Relaxed structures: ScHfTe4

Sheets with different numbers of (100) layers were taken from layered ScHfTe4, stacked as in the bulk. Indices refer to the conventional cell of the ordered crystal (P2/m). On the hexagonal axes of the simpler crystal in which Sc and Hf aren't told apart, (100) is of the type {0001}. Each sheet stands free in vacuum, and its atoms and in-plane lattice relaxed.

ScHfTe4 (P2/m), relaxed in rVV10:
{"group": "P2/m", "cell": {"a": 6.656, "b": 4.023, "c": 6.988, "beta": 90.05}, "sites": [["Hf", "1f", 0, 0.5, 0.5], ["Sc", "1a", 0, 0, 0], ["Te", "2m", 0.2654, 0, 0.6652], ["Te", "2n", 0.2641, 0.5, 0.1699]]}

A sheet of ScHfTe4 (P2/m), 1 layer, relaxed in r2SCAN+D3(BJ):
6
Lattice="6.7825 0 0 0 3.9314 0 0 0 16.5329" pbc="T T F"
Te 2.282 0 6.471
Te 5.624 1.966 6.468
Sc 0 0 8.266
Hf 3.391 1.966 8.266
Te 4.5 0 10.062
Te 1.158 1.966 10.064

A sheet of ScHfTe4 (P2/m), 1 layer, relaxed in rVV10:
6
Lattice="6.8428 0 0 0 3.9663 0 0 0 16.5329" pbc="T T F"
Te 2.296 0 6.444
Te 5.681 1.983 6.444
Sc 0 0 8.266
Hf 3.421 1.983 8.266
Te 4.546 0 10.089
Te 1.162 1.983 10.088

A sheet of ScHfTe4 (P2/m), 2 layers, relaxed in r2SCAN+D3(BJ):
12
Lattice="6.8955 0 0 0 3.9804 0 0 0 23.1864" pbc="T T F"
Te 2.319 0 6.55
Te 5.723 1.99 6.551
Sc 6.893 0 8.288
Hf 3.451 1.99 8.282
Te 4.576 0 10.044
Te 1.175 1.99 10.037
Te 2.325 0 13.143
Te 5.726 1.99 13.15
Sc 0.008 0 14.899
Hf 3.45 1.99 14.904
Te 4.582 0 16.636
Te 1.178 1.99 16.635

A sheet of ScHfTe4 (P2/m), 2 layers, relaxed in rVV10:
12
Lattice="6.9627 0 0 0 4.0215 0 0 0 23.1864" pbc="T T F"
Te 2.335 0 6.502
Te 5.784 2.011 6.505
Sc 6.958 0 8.264
Hf 3.484 2.011 8.258
Te 1.178 2.011 10.04
Te 4.623 0 10.051
Te 2.345 0 13.136
Te 5.79 2.011 13.146
Sc 0.011 0 14.923
Hf 3.485 2.011 14.928
Te 4.634 0 16.685
Te 1.185 2.011 16.681

A sheet of ScHfTe4 (P2/m), 3 layers, relaxed in r2SCAN+D3(BJ):
18
Lattice="6.8819 0 0 0 3.969 0 0 0 29.84" pbc="T T F"
Te 2.308 0 6.522
Te 5.706 1.984 6.522
Sc 6.873 0 8.273
Hf 3.439 1.984 8.265
Te 4.56 0 10.035
Te 1.17 1.984 10.031
Te 2.318 0 13.178
Te 5.718 1.984 13.186
Sc 0.006 0 14.92
Hf 3.447 1.984 14.92
Te 4.575 0 16.662
Te 1.175 1.984 16.654
Te 2.333 0 19.805
Te 5.723 1.984 19.809
Sc 0.02 0 21.567
Hf 3.455 1.984 21.575
Te 4.586 0 23.318
Te 1.188 1.984 23.318

A sheet of ScHfTe4 (P2/m), 3 layers, relaxed in rVV10:
18
Lattice="6.9548 0 0 0 4.0127 0 0 0 29.84" pbc="T T F"
Te 2.324 0 6.461
Te 5.771 2.006 6.464
Sc 6.944 0 8.235
Hf 3.475 2.006 8.226
Te 4.611 0 10.026
Te 1.175 2.006 10.018
Te 2.338 0 13.148
Te 5.785 2.006 13.159
Sc 0.006 0 14.92
Hf 3.483 2.006 14.92
Te 4.628 0 16.692
Te 1.182 2.006 16.681
Te 2.356 0 19.814
Te 5.792 2.006 19.822
Sc 0.023 0 21.605
Hf 3.491 2.006 21.614
Te 4.642 0 23.379
Te 1.196 2.006 23.376
